Crystal record: Pb2SiS4 (P21/m)

This crystal was built from Sr2SiS4 (P21/m) by replacing Sr by Pb.

How was it computed?
Structure relaxed by HSE06 in the program VASP. Relaxed separately: r2SCAN (VASP).

Computing times, on virtual CPUs of a shared Intel Xeon server
Method | k-points | One run
HSE06 (VASP) | 3×3×2 | not given
r2SCAN (VASP) | 4×4×3 | not given
GLLB-SC (GPAW) | 4×4×3 | 3.9 min on 2 CPUs
MS-B86bl (VASP) | 4×4×3 | not given
DD-r2SCANH (VASP) | 2×2×2 | not given
One run is the wall time to compute the 14-atom cell from scratch, at fixed geometry with those k-points, plus any analysis of its bands, orbitals and charges, which differs between methods. One run of DD-r2SCANH (VASP) leaves out the run for its permittivity. Semilocal runs correct the energies, forces and stresses of HSE06 (VASP) for a coarse k-mesh, and a single run's time leaves them out.

A machine-learned potential finds that this structure, once disturbed, distorts and gains at least 13 meV per atom. Spin-orbit coupling is left out of the properties listed below, though the crystal holds Pb. The formation energy's elemental references include the S8 molecule. The HSE06 k-mesh is coarse, which can put its gap about 0.05 eV off.

What does the calculation predict?
Property | Method and value
Band gap (eV) | HSE06 gives 2.59, r2SCAN gives 2.17
Formation energy (eV/atom) | HSE06 gives −0.658, r2SCAN gives −0.752
Volume per atom (Å³) | HSE06 gives 25.23, r2SCAN gives 24.94
Harmonic-mean electron mass (m_e) | HSE06 gives 0.383, r2SCAN gives 0.386

In HSE06 the gap is nearly direct; the valence edge is mainly S p. GLLB-SC in the program GPAW disagrees on the band gap, giving 3.34 eV.

What has been measured?
A sample of this composition has been made, with a cell that fits P21/c (Iglesias et al., 1973).

What is known of its stability?
At 0 K, PBEsol in the program VASP finds it unstable, with imaginary vibration at the zone centre (down to 61i cm⁻¹).

Where are the atoms?
data_Pb2SiS4
_symmetry_space_group_name_H-M 'P21/m'
_symmetry_Int_Tables_number 11
_cell_length_a 6.683
_cell_length_b 6.554
_cell_length_c 8.483
_cell_angle_alpha 90
_cell_angle_beta 108.09
_cell_angle_gamma 90
loop_
_atom_site_label
_atom_site_fract_x
_atom_site_fract_y
_atom_site_fract_z
Si1 0.7885 0.25 0.2122
S1 0.5778 0.25 0.353
S2 0.3744 0.75 0.0454
S3 0.0022 0.0005 0.7234
Pb1 0.2594 0.25 0.0543
Pb2 0.2355 0.25 0.5586